Relaxed structures: Y2O2BrI

In Y2O2BrI, one Br atom in 4 was replaced by Se or Te. All runs used one cell of 24 atoms, in which the atoms and the lattice relaxed.

Y2O2BrI (P4mm), relaxed in r2SCAN+D3(BJ):
{"group": "P4mm", "cell": {"a": 3.878, "c": 8.761}, "sites": [["Br", "1b", 0.5, 0.5, 0.1805], ["I", "1a", 0, 0, 0.5253], ["O", "2c", 0, 0.5, 0.8684], ["Y", "1a", 0, 0, 0.995], ["Y", "1b", 0.5, 0.5, 0.7426]]}

Y2O2BrI (P4mm), relaxed in rVV10:
{"group": "P4mm", "cell": {"a": 3.917, "c": 8.756}, "sites": [["Br", "1b", 0.5, 0.5, 0.1852], ["I", "1a", 0, 0, 0.5206], ["O", "2c", 0, 0.5, 0.8683], ["Y", "1a", 0, 0, 0.9966], ["Y", "1b", 0.5, 0.5, 0.7411]]}

Y2O2BrI (P4mm), relaxed in r2SCAN+rVV10:
{"group": "P4mm", "cell": {"a": 3.879, "c": 8.729}, "sites": [["Br", "1a", 0, 0, 0.1813], ["I", "1b", 0.5, 0.5, 0.5245], ["O", "2c", 0, 0.5, 0.8684], ["Y", "1a", 0, 0, 0.7423], ["Y", "1b", 0.5, 0.5, 0.9954]]}

Y2O2BrI (P4mm), relaxed in HSE06+D3(BJ):
{"group": "P4mm", "cell": {"a": 3.845, "c": 8.468}, "sites": [["Br", "1a", 0, 0, 0.1879], ["I", "1b", 0.5, 0.5, 0.5176], ["O", "2c", 0, 0.5, 0.8684], ["Y", "1a", 0, 0, 0.7389], ["Y", "1b", 0.5, 0.5, 0.999]]}

Se substituting for Br in Y2O2BrI (P4mm), 1 in 4, spin-polarized, relaxed in r2SCAN+D3(BJ):
{"group": "I4mm", "cell": {"a": 7.776, "c": 17.251}, "sites": [["Br", "2a", 0, 0, 0.1578], ["Br", "4b", 0, 0.5, 0.1584], ["I", "8c", 0.249, 0.249, 0.4895], ["O", "8d", 0, 0.2491, 0.8158], ["O", "8d", 0, 0.2504, 0.3154], ["Se", "2a", 0, 0, 0.6658], ["Y", "2a", 0, 0, 0.3782], ["Y", "2a", 0, 0, 0.8795], ["Y", "4b", 0, 0.5, 0.3785], ["Y", "8c", 0.2499, 0.2499, 0.2505]]}

Se substituting for Br in Y2O2BrI (P4mm), 1 in 4, spin-polarized, relaxed in rVV10:
{"group": "I4mm", "cell": {"a": 7.855, "c": 17.246}, "sites": [["Br", "2a", 0, 0, 0.1556], ["Br", "4b", 0, 0.5, 0.1562], ["I", "8c", 0.2487, 0.2487, 0.4919], ["O", "8d", 0, 0.2492, 0.816], ["O", "8d", 0, 0.2505, 0.3153], ["Se", "2a", 0, 0, 0.663], ["Y", "2a", 0, 0, 0.3786], ["Y", "2a", 0, 0, 0.8802], ["Y", "4b", 0, 0.5, 0.3793], ["Y", "8c", 0.2497, 0.2497, 0.7496]]}

Se substituting for Br in Y2O2BrI (P4mm), 1 in 4, spin-polarized, relaxed in r2SCAN+rVV10:
{"group": "I4mm", "cell": {"a": 7.778, "c": 17.195}, "sites": [["Br", "2a", 0, 0, 0.1575], ["Br", "4b", 0, 0.5, 0.1581], ["I", "8c", 0.249, 0.249, 0.4899], ["O", "8d", 0, 0.2491, 0.8158], ["O", "8d", 0, 0.2504, 0.3154], ["Se", "2a", 0, 0, 0.6653], ["Y", "2a", 0, 0, 0.3784], ["Y", "2a", 0, 0, 0.8797], ["Y", "4b", 0, 0.5, 0.3786], ["Y", "8c", 0.2499, 0.2499, 0.2503]]}

Se substituting for Br in Y2O2BrI (P4mm), 1 in 4, spin-polarized, relaxed in HSE06+D3(BJ):
{"group": "I4mm", "cell": {"a": 7.711, "c": 16.643}, "sites": [["Br", "2a", 0, 0, 0.154], ["Br", "4b", 0, 0.5, 0.1546], ["I", "8c", 0.2486, 0.2486, 0.4937], ["O", "8d", 0, 0.249, 0.8157], ["O", "8d", 0, 0.2504, 0.3153], ["Se", "2a", 0, 0, 0.6613], ["Y", "2a", 0, 0, 0.3801], ["Y", "2a", 0, 0, 0.8815], ["Y", "4b", 0, 0.5, 0.3804], ["Y", "8c", 0.2499, 0.2499, 0.2484]]}

Te substituting for Br in Y2O2BrI (P4mm), 1 in 4, spin-polarized, relaxed in r2SCAN+D3(BJ):
{"group": "I4mm", "cell": {"a": 7.801, "c": 17.505}, "sites": [["Br", "2a", 0, 0, 0.1604], ["Br", "4b", 0, 0.5, 0.1615], ["I", "8c", 0.2498, 0.2498, 0.9873], ["O", "8d", 0, 0.2492, 0.8157], ["O", "8d", 0, 0.2497, 0.3167], ["Te", "2a", 0, 0, 0.6542], ["Y", "2a", 0, 0, 0.3788], ["Y", "2a", 0, 0, 0.8781], ["Y", "4b", 0, 0.5, 0.3778], ["Y", "8c", 0.2485, 0.2485, 0.2526]]}

Te substituting for Br in Y2O2BrI (P4mm), 1 in 4, spin-polarized, relaxed in rVV10:
{"group": "I4mm", "cell": {"a": 7.869, "c": 17.598}, "sites": [["Br", "2a", 0, 0, 0.1587], ["Br", "4b", 0, 0.5, 0.1593], ["I", "8c", 0.2493, 0.2493, 0.9892], ["O", "8d", 0, 0.2497, 0.8161], ["O", "8d", 0, 0.2499, 0.3168], ["Te", "2a", 0, 0, 0.6492], ["Y", "2a", 0, 0, 0.3793], ["Y", "2a", 0, 0, 0.8784], ["Y", "4b", 0, 0.5, 0.3787], ["Y", "8c", 0.2491, 0.2491, 0.2523]]}

Te substituting for Br in Y2O2BrI (P4mm), 1 in 4, spin-polarized, relaxed in r2SCAN+rVV10:
{"group": "I4mm", "cell": {"a": 7.802, "c": 17.458}, "sites": [["Br", "2a", 0, 0, 0.1601], ["Br", "4b", 0, 0.5, 0.1612], ["I", "8c", 0.2498, 0.2498, 0.9877], ["O", "8d", 0, 0.2492, 0.8157], ["O", "8d", 0, 0.2497, 0.3167], ["Te", "2a", 0, 0, 0.6539], ["Y", "2a", 0, 0, 0.3789], ["Y", "2a", 0, 0, 0.8782], ["Y", "4b", 0, 0.5, 0.3779], ["Y", "8c", 0.2485, 0.2485, 0.2525]]}

Te substituting for Br in Y2O2BrI (P4mm), 1 in 4, spin-polarized, relaxed in HSE06+D3(BJ):
{"group": "I4mm", "cell": {"a": 7.729, "c": 16.916}, "sites": [["Br", "2a", 0, 0, 0.1565], ["Br", "4b", 0, 0.5, 0.1574], ["I", "8c", 0.2497, 0.2497, 0.9914], ["O", "8d", 0, 0.2493, 0.8157], ["O", "8d", 0, 0.2497, 0.3167], ["Te", "2a", 0, 0, 0.6506], ["Y", "2a", 0, 0, 0.3807], ["Y", "2a", 0, 0, 0.8799], ["Y", "4b", 0, 0.5, 0.3797], ["Y", "8c", 0.2484, 0.2484, 0.2506]]}
